Relaxed structures: SrAl4

One point defect at a time was put into SrAl4: Al vacancy (4-fold site); Al vacancy (5-fold site); Sr vacancy. The perfect cell has 45 atoms. Its lattice was held, and the atoms relaxed.

A neutral Al vacancy (4-fold site) in SrAl4 (I4/mmm), 45-atom cell, relaxed in r2SCAN (VASP):
{"group": "I-4m2", "cell": {"a": 13.352, "c": 11.202}, "sites": [["Al", "2a", 0, 0, 0], ["Al", "4f", 0, 0.5, 0.1331], ["Al", "8g", 0.1648, 0.1648, 0], ["Al", "8g", 0.1672, 0.1672, 0.5], ["Al", "8i", 0, 0.1614, 0.3734], ["Al", "8i", 0, 0.1662, 0.1382], ["Al", "8i", 0, 0.3329, 0.0006], ["Al", "8i", 0, 0.3331, 0.4992], ["Al", "16j", 0.1659, 0.3331, 0.8668], ["Sr", "2d", 0, 0.5, 0.75], ["Sr", "8h", 0.1663, 0.3337, 0.25], ["Sr", "8i", 0, 0.168, 0.7474]]}

A neutral Al vacancy (4-fold site) in SrAl4 (I4/mmm), 45-atom cell, relaxed in PBEsol (VASP):
{"group": "I-4m2", "cell": {"a": 13.238, "c": 11.197}, "sites": [["Al", "2a", 0, 0, 0], ["Al", "4f", 0, 0.5, 0.1331], ["Al", "8g", 0.1633, 0.1633, 0], ["Al", "8g", 0.1692, 0.1692, 0.5], ["Al", "8i", 0, 0.1431, 0.3798], ["Al", "8i", 0, 0.1644, 0.1436], ["Al", "8i", 0, 0.3278, 0.4956], ["Al", "8i", 0, 0.3302, 0.0028], ["Al", "16j", 0.1654, 0.3335, 0.8665], ["Sr", "2d", 0, 0.5, 0.75], ["Sr", "8h", 0.1666, 0.3334, 0.25], ["Sr", "8i", 0, 0.171, 0.7508]]}

A neutral Al vacancy (5-fold site) in SrAl4 (I4/mmm), 45-atom cell, relaxed in r2SCAN (VASP):
{"group": "I4mm", "cell": {"a": 13.352, "c": 11.202}, "sites": [["Al", "2a", 0, 0, 0.2717], ["Al", "4b", 0, 0.5, 0.4168], ["Al", "8c", 0.1648, 0.1648, 0.7849], ["Al", "8c", 0.1666, 0.1666, 0.5511], ["Al", "8d", 0, 0.1557, 0.9222], ["Al", "8d", 0, 0.1621, 0.4166], ["Al", "8d", 0, 0.3283, 0.0482], ["Al", "8d", 0, 0.3319, 0.2832], ["Al", "16e", 0.1666, 0.3325, 0.416], ["Sr", "2a", 0, 0, 0.6622], ["Sr", "8c", 0.1658, 0.1658, 0.166], ["Sr", "8d", 0, 0.3337, 0.6661]]}

A neutral Al vacancy (5-fold site) in SrAl4 (I4/mmm), 45-atom cell, relaxed in PBEsol (VASP):
{"group": "I4mm", "cell": {"a": 13.238, "c": 11.197}, "sites": [["Al", "2a", 0, 0, 0.2563], ["Al", "4b", 0, 0.5, 0.4173], ["Al", "8c", 0.1635, 0.1635, 0.7848], ["Al", "8c", 0.1655, 0.1655, 0.5514], ["Al", "8d", 0, 0.1532, 0.9273], ["Al", "8d", 0, 0.1595, 0.4128], ["Al", "8d", 0, 0.3287, 0.0493], ["Al", "8d", 0, 0.3318, 0.2825], ["Al", "16e", 0.1669, 0.3324, 0.4161], ["Sr", "2a", 0, 0, 0.6637], ["Sr", "8c", 0.1681, 0.1681, 0.1667], ["Sr", "8d", 0, 0.3336, 0.6664]]}

A neutral Sr vacancy in SrAl4 (I4/mmm), 45-atom cell, relaxed in r2SCAN (VASP):
{"group": "I4/mmm", "cell": {"a": 13.352, "c": 11.202}, "sites": [["Al", "4d", 0, 0.5, 0.25], ["Al", "4e", 0, 0, 0.3852], ["Al", "16k", 0.1683, 0.3317, 0.25], ["Al", "16m", 0.1636, 0.1636, 0.1153], ["Al", "16n", 0, 0.1656, 0.2504], ["Al", "16n", 0, 0.3331, 0.3835], ["Sr", "8h", 0.1675, 0.1675, 0.5], ["Sr", "8i", 0, 0.3326, 0]]}

A neutral Sr vacancy in SrAl4 (I4/mmm), 45-atom cell, relaxed in PBEsol (VASP):
{"group": "I4/mmm", "cell": {"a": 13.238, "c": 11.197}, "sites": [["Al", "4d", 0, 0.5, 0.25], ["Al", "4e", 0, 0, 0.3859], ["Al", "16k", 0.1683, 0.3317, 0.25], ["Al", "16m", 0.1633, 0.1633, 0.1146], ["Al", "16n", 0, 0.1661, 0.2512], ["Al", "16n", 0, 0.3334, 0.3844], ["Sr", "8h", 0.1676, 0.1676, 0.5], ["Sr", "8i", 0, 0.3327, 0]]}
